Relaxed structures: MgCu4Sn

One point defect at a time was put into MgCu4Sn: Cu vacancy; H interstitial. The perfect cell has 24 atoms. Its lattice was held, and the atoms relaxed.

A neutral H interstitial in MgCu4Sn (F-43m), 24-atom cell, relaxed in r2SCAN (VASP):
{"group": "R3m", "cell": {"a": 9.89, "c": 12.113}, "sites": [["Cu", "3a", 0, 0, 0.1274], ["Cu", "9b", 0.0837, 0.1675, 0.2925], ["Cu", "9b", 0.1689, 0.3379, 0.4564], ["Cu", "9b", 0.1725, 0.0862, 0.963], ["Cu", "18c", 0.084, 0.4158, 0.2888], ["H", "3a", 0, 0, 0.9043], ["Mg", "3a", 0, 0, 0.7371], ["Mg", "9b", 0.1683, 0.3365, 0.0828], ["Sn", "3a", 0, 0, 0.4954], ["Sn", "9b", 0.1684, 0.3369, 0.8315]]}

A neutral H interstitial in MgCu4Sn (F-43m), 24-atom cell, relaxed in PBEsol (GPAW):
{"group": "R3m", "cell": {"a": 9.871, "c": 12.089}, "sites": [["Cu", "3a", 0, 0, 0.1282], ["Cu", "9b", 0.0837, 0.1674, 0.2932], ["Cu", "9b", 0.1698, 0.3396, 0.4565], ["Cu", "9b", 0.1724, 0.0862, 0.9641], ["Cu", "18c", 0.0839, 0.4158, 0.2881], ["H", "3a", 0, 0, 0.9022], ["Mg", "3a", 0, 0, 0.7353], ["Mg", "9b", 0.1679, 0.3358, 0.083], ["Sn", "3a", 0, 0, 0.4946], ["Sn", "9b", 0.1679, 0.3358, 0.832]]}
